Relaxed structures: In6N5P

In In6N5P, every P atom was replaced by As or Sb. Each began in the structure of In6N5P, and the atoms and the lattice relaxed within its symmetry.

In6N5P (Cm), relaxed in r2SCAN (VASP):
{"group": "Cm", "cell": {"a": 13.456, "b": 3.641, "c": 8.665, "beta": 105.04}, "sites": [["In", "2a", 0.0575, 0.5, 0.1104], ["In", "2a", 0.106, 0.5, 0.7278], ["In", "2a", 0.2139, 0, 0.4637], ["In", "2a", 0.2719, 0, 0.0227], ["In", "2a", 0.3884, 0.5, 0.7723], ["In", "2a", 0.4663, 0.5, 0.401], ["N", "2a", 0.0175, 0, 0.6593], ["N", "2a", 0.0769, 0, 0.2596], ["N", "2a", 0.1778, 0.5, 0.9783], ["N", "2a", 0.2311, 0.5, 0.6093], ["N", "2a", 0.4065, 0, 0.9206], ["P", "2a", 0.3462, 0, 0.3148]]}

In6N5As (Cm), relaxed in PBE (VASP):
{"group": "Cm", "cell": {"a": 13.774, "b": 3.645, "c": 8.876, "beta": 104.99}, "sites": [["As", "2a", 0.3423, 0, 0.3103], ["In", "2a", 0.0581, 0.5, 0.1104], ["In", "2a", 0.1057, 0.5, 0.7291], ["In", "2a", 0.2121, 0, 0.4695], ["In", "2a", 0.2706, 0, 0.0121], ["In", "2a", 0.389, 0.5, 0.7719], ["In", "2a", 0.4725, 0.5, 0.4051], ["N", "2a", 0.0168, 0, 0.659], ["N", "2a", 0.0787, 0, 0.2618], ["N", "2a", 0.1759, 0.5, 0.9758], ["N", "2a", 0.231, 0.5, 0.6143], ["N", "2a", 0.4074, 0, 0.9206]]}

In6N5Sb (Cm), relaxed in r2SCAN (VASP):
{"group": "Cm", "cell": {"a": 13.867, "b": 3.64, "c": 8.926, "beta": 104.96}, "sites": [["In", "2a", 0.06, 0.5, 0.1109], ["In", "2a", 0.1019, 0.5, 0.731], ["In", "2a", 0.2104, 0, 0.4806], ["In", "2a", 0.2675, 0, 0.9961], ["In", "2a", 0.389, 0.5, 0.7709], ["In", "2a", 0.4821, 0.5, 0.4103], ["N", "2a", 0.0165, 0, 0.6613], ["N", "2a", 0.0822, 0, 0.2611], ["N", "2a", 0.1741, 0.5, 0.9722], ["N", "2a", 0.2285, 0.5, 0.6222], ["N", "2a", 0.4078, 0, 0.9167], ["Sb", "2a", 0.3399, 0, 0.3066]]}

In6N5Sb (Cm), relaxed in PBE (VASP):
{"group": "Cm", "cell": {"a": 14.024, "b": 3.662, "c": 9.032, "beta": 104.87}, "sites": [["In", "2a", 0.0599, 0.5, 0.1114], ["In", "2a", 0.1025, 0.5, 0.7309], ["In", "2a", 0.2106, 0, 0.4808], ["In", "2a", 0.2673, 0, 0.9955], ["In", "2a", 0.3892, 0.5, 0.7712], ["In", "2a", 0.4824, 0.5, 0.4108], ["N", "2a", 0.0164, 0, 0.6608], ["N", "2a", 0.0823, 0, 0.2619], ["N", "2a", 0.1737, 0.5, 0.9718], ["N", "2a", 0.2289, 0.5, 0.6222], ["N", "2a", 0.4075, 0, 0.917], ["Sb", "2a", 0.3392, 0, 0.3056]]}
